Relaxed structures: RbO3

Films of RbO3 with (001) faces were cut to different thicknesses. Each has the bulk's composition, and bare surfaces. The in-plane lattice was held at the bulk's, and all atoms relaxed.

RbO3 (P21/c), relaxed in PBEsol:
{"group": "P2_1/c", "cell": {"a": 6.579, "b": 5.656, "c": 8.866, "beta": 122.89}, "sites": [["O", "4e", 0.0923, 0.0783, 0.2876], ["O", "4e", 0.2881, 0.2104, 0.3953], ["O", "4e", 0.3222, 0.2488, 0.5585], ["Rb", "4e", 0.2273, 0.745, 0.5876]]}

The (001) surface of RbO3 (P21/c), 3.7 Å film, relaxed in PBEsol:
8
Lattice="6.5793 0 0 0 5.6551 0 0 0 16.1636" pbc="T T F"
O 3.812 1.901 7.009
Rb 0.285 1.845 7.148
O 0.941 4.765 7.535
O 3.768 0.968 7.989
O 6.336 4.688 8.175
O 2.583 0.89 8.629
Rb 3.24 3.81 9.015
O 6.292 3.754 9.154

The (001) surface of RbO3 (P21/c), 7.4 Å film, relaxed in PBEsol:
16
Lattice="6.5793 0 0 0 5.6551 0 0 0 19.8866" pbc="T T F"
O 4.583 2.682 6.9
Rb 0.821 1.432 7.089
O 0.487 4.26 7.46
O 4.59 1.61 7.659
O 5.974 3.992 8.235
O 3.417 1.407 8.376
Rb 3.003 4.237 8.928
O 6.172 2.999 9.099
O 1.523 0.171 10.788
Rb 4.693 1.41 10.959
O 4.278 4.235 11.51
O 1.721 1.164 11.651
O 3.105 4.438 12.228
O 0.629 1.432 12.426
Rb 0.295 4.26 12.798
O 3.112 5.51 12.987

The (001) surface of RbO3 (P21/c), 11.2 Å film, relaxed in PBEsol:
24
Lattice="6.5793 0 0 0 5.6551 0 0 0 23.6095" pbc="T T F"
O 4.692 2.627 6.69
Rb 0.958 1.432 6.805
O 0.605 4.257 7.187
O 4.718 1.565 7.465
O 6.11 3.971 7.983
O 3.561 1.368 8.205
Rb 3.094 4.191 8.748
O 6.343 2.981 8.841
O 1.753 0.073 10.77
Rb 4.994 1.39 10.766
O 4.37 4.178 11.292
O 1.965 1.167 11.477
O 3.322 4.489 12.133
O 0.917 1.477 12.318
Rb 0.292 4.265 12.843
O 3.534 5.582 12.84
O 5.523 2.674 14.768
Rb 2.193 1.464 14.862
O 1.726 4.287 15.405
O 5.756 1.684 15.627
O 0.569 4.09 16.145
O 4.682 1.398 16.423
Rb 4.329 4.223 16.805
O 0.594 3.028 16.919
